Relaxed structures: La2Pd2In

One point defect at a time was put into La2Pd2In: La-on-Pd antisite; Pd-on-In antisite; La vacancy. The perfect cell has 30 atoms. Its lattice was held, and the atoms relaxed.

A neutral La-on-Pd antisite in La2Pd2In (P4/mbm), 30-atom cell, relaxed in r2SCAN:
{"group": "Amm2", "cell": {"a": 11.816, "b": 11.235, "c": 11.235}, "sites": [["In", "4d", 0, 0.2394, 0.2468], ["In", "8f", 0.3444, 0.249, 0.7528], ["La", "2a", 0, 0, 0.8726], ["La", "2b", 0.5, 0, 0.3219], ["La", "2b", 0.5, 0, 0.6811], ["La", "4c", 0.1705, 0, 0.3236], ["La", "4c", 0.1803, 0, 0.6656], ["La", "4e", 0.5, 0.1706, 0.0004], ["La", "8f", 0.1787, 0.1871, 0.0051], ["Pd", "2a", 0, 0, 0.1272], ["Pd", "4c", 0.3232, 0, 0.8731], ["Pd", "4c", 0.3314, 0, 0.1279], ["Pd", "4d", 0, 0.1268, 0.4988], ["Pd", "8f", 0.3394, 0.1265, 0.4983]]}

A neutral La-on-Pd antisite in La2Pd2In (P4/mbm), 30-atom cell, relaxed in PBEsol:
{"group": "Amm2", "cell": {"a": 11.73, "b": 11.046, "c": 11.046}, "sites": [["In", "4d", 0, 0.2387, 0.2456], ["In", "8f", 0.3433, 0.2492, 0.752], ["La", "2a", 0, 0, 0.8713], ["La", "2b", 0.5, 0, 0.3231], ["La", "2b", 0.5, 0, 0.6801], ["La", "4c", 0.1703, 0, 0.3261], ["La", "4c", 0.179, 0, 0.6646], ["La", "4e", 0.5, 0.1693, 0.0001], ["La", "8f", 0.1777, 0.1849, 0.0041], ["Pd", "2a", 0, 0, 0.1293], ["Pd", "4c", 0.3238, 0, 0.8723], ["Pd", "4c", 0.331, 0, 0.1292], ["Pd", "4d", 0, 0.1279, 0.4996], ["Pd", "8f", 0.34, 0.1276, 0.4991]]}

A neutral Pd-on-In antisite in La2Pd2In (P4/mbm), 30-atom cell, relaxed in r2SCAN:
{"group": "P4/m", "cell": {"a": 7.944, "c": 11.816}, "sites": [["In", "1c", 0.5, 0.5, 0], ["In", "2g", 0, 0, 0.349], ["In", "2h", 0.5, 0.5, 0.3231], ["La", "4k", 0.1813, 0.6714, 0.5], ["La", "8l", 0.1702, 0.688, 0.1645], ["Pd", "1a", 0, 0, 0], ["Pd", "4j", 0.1335, 0.383, 0], ["Pd", "8l", 0.1276, 0.3737, 0.331]]}

A neutral Pd-on-In antisite in La2Pd2In (P4/mbm), 30-atom cell, relaxed in PBEsol:
{"group": "P4/m", "cell": {"a": 7.811, "c": 11.73}, "sites": [["In", "1c", 0.5, 0.5, 0], ["In", "2g", 0, 0, 0.3488], ["In", "2h", 0.5, 0.5, 0.3231], ["La", "4k", 0.1801, 0.6697, 0.5], ["La", "8l", 0.1685, 0.6867, 0.1643], ["Pd", "1a", 0, 0, 0], ["Pd", "4j", 0.1328, 0.3797, 0], ["Pd", "8l", 0.1284, 0.3726, 0.331]]}

A neutral La vacancy in La2Pd2In (P4/mbm), 30-atom cell, relaxed in r2SCAN:
{"group": "Amm2", "cell": {"a": 11.816, "b": 11.235, "c": 11.235}, "sites": [["In", "4e", 0.5, 0.2497, 0.2488], ["In", "8f", 0.1557, 0.2442, 0.7488], ["La", "2a", 0, 0, 0.3329], ["La", "4c", 0.3291, 0, 0.6792], ["La", "4c", 0.3316, 0, 0.3231], ["La", "4d", 0, 0.1765, 0.9997], ["La", "8f", 0.3311, 0.1764, 0.9988], ["Pd", "2b", 0.5, 0, 0.1289], ["Pd", "2b", 0.5, 0, 0.8731], ["Pd", "4c", 0.1571, 0, 0.8645], ["Pd", "4c", 0.1627, 0, 0.1259], ["Pd", "4e", 0.5, 0.1269, 0.5002], ["Pd", "8f", 0.1681, 0.1276, 0.5041]]}

A neutral La vacancy in La2Pd2In (P4/mbm), 30-atom cell, relaxed in PBEsol:
{"group": "Amm2", "cell": {"a": 11.73, "b": 11.046, "c": 11.046}, "sites": [["In", "4e", 0.5, 0.2497, 0.2491], ["In", "8f", 0.1564, 0.245, 0.749], ["La", "2a", 0, 0, 0.3346], ["La", "4c", 0.3295, 0, 0.678], ["La", "4c", 0.3313, 0, 0.3245], ["La", "4d", 0, 0.1756, 0.9996], ["La", "8f", 0.3309, 0.1747, 0.9988], ["Pd", "2b", 0.5, 0, 0.1294], ["Pd", "2b", 0.5, 0, 0.8723], ["Pd", "4c", 0.1553, 0, 0.8634], ["Pd", "4c", 0.1625, 0, 0.1264], ["Pd", "4e", 0.5, 0.1278, 0.5003], ["Pd", "8f", 0.1679, 0.1282, 0.5037]]}
